Relaxed structures: SnGe7Se3Te5

One point defect at a time was put into SnGe7Se3Te5: Ge vacancy (site 1 of 7); Ge vacancy (site 4 of 7); Ge-on-Se antisite (site 1 of 3). The perfect cell has 32 atoms. Its lattice was held, and the atoms relaxed.

A neutral Ge vacancy (site 1 of 7) in SnGe7Se3Te5 (Pm), 32-atom cell, relaxed in r2SCAN:
31
Lattice="0 -8.2676 0 8.8652 0 0.2058 -3.3095 4.1338 11.992" pbc="T T T"
Ge 4.57 -4.134 0.156
Te 0.009 -4.134 2.703
Se 4.336 0 2.725
Se 4.442 -4.134 2.8
Te 0.043 0 2.816
Ge 2.757 -6.205 2.951
Ge 2.757 -2.063 2.951
Ge 7.027 -6.155 3.176
Ge 7.027 -2.113 3.176
Te 2.655 -6.194 5.785
Sn 0.524 -4.134 5.786
Te 2.655 -2.074 5.785
Te 6.896 -6.205 6.038
Te 6.896 -2.063 6.038
Sn 0.584 0 6.063
Ge 4.984 0 6.339
Ge 5.034 -4.134 6.358
Te 0.611 -4.134 8.919
Te 4.954 -4.134 9.144
Te 0.559 0 9.072
Te 4.966 0 9.096
Ge -1.27 -2.13 9.381
Ge 3.029 -2.035 9.425
Ge 3.029 2.035 9.425
Ge -1.27 2.13 9.381
Se -1.268 -2.214 11.882
Se 2.846 -2.023 11.92
Se 2.846 2.023 11.92
Se -1.268 2.214 11.882
Ge -2.902 -4.134 11.99
Ge 0.929 -4.134 12.045

A neutral Ge vacancy (site 1 of 7) in SnGe7Se3Te5 (Pm), 32-atom cell, relaxed in PBEsol:
31
Lattice="0 -8.2347 0 8.4859 0 -0.1107 -3.5916 4.1173 11.8056" pbc="T T T"
Ge 4.365 -4.117 0.042
Te -0.02 -4.117 2.56
Ge 6.553 -6.135 2.682
Se 4.223 -4.117 2.727
Ge 6.553 -2.099 2.682
Te -0.008 0 2.726
Se 4.159 0 2.679
Ge 2.506 -6.2 2.792
Ge 2.506 -2.035 2.792
Te 6.449 -6.185 5.616
Sn 0.209 -4.117 5.587
Te 6.449 -2.049 5.616
Te 2.387 -6.17 5.678
Te 2.387 -2.065 5.678
Ge 4.507 -4.117 5.846
Sn 0.248 0 5.893
Ge 4.467 0 5.942
Te 0.306 -4.117 8.712
Te 4.484 -4.117 8.657
Te 4.521 0 8.704
Te 0.252 0 8.86
Ge -1.656 -2.123 9.115
Ge 2.536 -2.022 9.075
Ge 2.536 2.022 9.075
Ge -1.656 2.123 9.115
Se 2.401 -2.034 11.619
Se 2.401 2.034 11.619
Ge -3.283 -4.117 11.735
Ge 0.479 -4.117 11.742
Se -1.606 -2.187 11.655
Se -1.606 2.187 11.655

A neutral Ge vacancy (site 4 of 7) in SnGe7Se3Te5 (Pm), 32-atom cell, relaxed in r2SCAN:
31
Lattice="0 -8.2676 0 8.8652 0 0.2058 -3.3095 4.1338 11.992" pbc="T T T"
Ge 0.316 -4.033 0.021
Ge 0.316 -0.101 0.021
Ge 4.607 -8.253 0.129
Ge 4.607 -4.149 0.129
Se 1.977 -2.067 0.05
Se 4.378 -4.132 2.741
Se 4.378 -0.001 2.741
Te 0.012 -4.139 2.814
Ge 2.669 -2.067 2.79
Te 0.012 0.005 2.814
Ge 2.758 -6.201 2.967
Ge 6.98 -6.201 3.177
Ge 7.004 -2.067 3.207
Te 2.676 -6.201 5.82
Te 2.678 -2.067 5.85
Te 6.922 -6.201 5.98
Te 6.934 -2.067 6.026
Sn 0.598 -4.11 6.179
Sn 0.598 -0.023 6.179
Ge 4.991 -4.13 6.295
Ge 4.991 -0.004 6.295
Te 4.908 -4.117 9.017
Te 4.908 -0.017 9.017
Te 0.532 -4.176 9.076
Te 0.532 0.042 9.076
Ge 2.784 -2.067 9.204
Ge -1.221 -2.067 9.288
Ge 3.089 2.067 9.342
Se -1.384 -2.067 11.859
Se 2.902 -2.067 11.852
Se 3.005 2.067 11.915

A neutral Ge vacancy (site 4 of 7) in SnGe7Se3Te5 (Pm), 32-atom cell, relaxed in PBEsol:
31
Lattice="0 -8.2347 0 8.4859 0 -0.1107 -3.5916 4.1173 11.8056" pbc="T T T"
Ge 4.419 -8.198 0.003
Ge 4.419 -4.154 0.003
Ge 2.397 -2.059 2.582
Ge 6.471 -6.176 2.699
Te -0.042 -4.12 2.746
Se 4.173 -4.124 2.664
Te -0.042 0.003 2.746
Se 4.173 0.006 2.664
Ge 2.509 -6.176 2.782
Ge 6.531 -2.059 2.752
Te 6.434 -6.176 5.557
Te 6.451 -2.059 5.629
Te 2.378 -6.176 5.671
Te 2.356 -2.059 5.691
Ge 4.471 -4.104 5.886
Ge 4.471 -0.013 5.886
Sn 0.241 -4.118 5.982
Sn 0.241 0 5.982
Te 4.476 -4.087 8.63
Te 4.476 -0.031 8.63
Ge 2.363 -2.059 8.823
Te 0.217 -4.177 8.879
Te 0.217 0.06 8.879
Ge 2.624 2.059 8.947
Ge -1.594 -2.059 9.033
Se -1.69 -2.059 11.642
Se 2.503 -2.059 11.556
Se 2.56 2.059 11.58
Se -1.636 2.059 11.746
Ge -3.357 0.087 11.754
Ge -3.357 4.03 11.754

A neutral Ge-on-Se antisite (site 1 of 3) in SnGe7Se3Te5 (Pm), 32-atom cell, relaxed in r2SCAN:
32
Lattice="0 -8.2676 0 8.8652 0 0.2058 -3.3095 4.1338 11.992" pbc="T T T"
Ge 4.581 -4.134 0.29
Ge 4.665 0 0.368
Te 0.118 -4.134 2.769
Te 0.133 0 2.788
Se 4.492 -4.134 2.939
Ge 4.674 0 2.976
Ge 2.964 -6.254 3.142
Ge 2.964 -2.014 3.142
Ge 7.066 -6.237 3.16
Ge 7.066 -2.03 3.16
Ge 4.988 0 5.608
Te 2.665 -6.188 5.894
Te 6.888 -6.211 5.941
Te 2.665 -2.08 5.894
Te 6.888 -2.056 5.941
Sn 0.533 -4.134 5.993
Sn 0.537 0 6.092
Ge 4.987 -4.134 6.243
Te 0.455 -4.134 9.018
Te 4.913 -4.134 9.046
Te 4.904 0 9.03
Te 0.483 0 9.072
Ge -1.428 -2.076 9.215
Ge -1.428 2.076 9.215
Ge 3.046 -2.013 9.38
Ge 3.046 2.013 9.38
Se -1.59 -2.069 11.757
Se -1.59 2.069 11.757
Ge -3.258 0 11.887
Ge -3.211 -4.134 11.962
Se 2.943 -2.045 11.992
Se 2.943 2.045 11.992

A neutral Ge-on-Se antisite (site 1 of 3) in SnGe7Se3Te5 (Pm), 32-atom cell, relaxed in PBEsol:
32
Lattice="0 -8.2347 0 8.4859 0 -0.1107 -3.5916 4.1173 11.8056" pbc="T T T"
Ge 4.374 -4.117 0.08
Ge 4.407 0 0.063
Te 0.005 -4.117 2.729
Ge 4.346 0 2.687
Ge 6.514 -6.245 2.79
Se 4.202 -4.117 2.783
Ge 6.514 -1.989 2.79
Te 0.038 0 2.76
Ge 2.598 -6.227 2.894
Ge 2.598 -2.007 2.894
Ge 4.496 0 5.265
Te 6.426 -6.191 5.636
Te 6.426 -2.044 5.636
Te 2.388 -6.178 5.724
Te 2.388 -2.057 5.724
Sn 0.24 -4.117 5.772
Ge 4.491 -4.117 5.785
Sn 0.24 0 5.911
Te 4.46 -4.117 8.628
Te 4.485 0 8.591
Te 0.231 -4.117 8.814
Te 0.225 0 8.897
Ge -1.709 -2.075 9.037
Ge 2.573 -2.01 8.968
Ge 2.573 2.01 8.968
Ge -1.709 2.075 9.037
Se -1.806 -2.064 11.631
Se 2.489 -2.035 11.631
Se 2.489 2.035 11.631
Se -1.806 2.064 11.631
Ge -3.481 -4.117 11.748
Ge -3.539 0 11.659
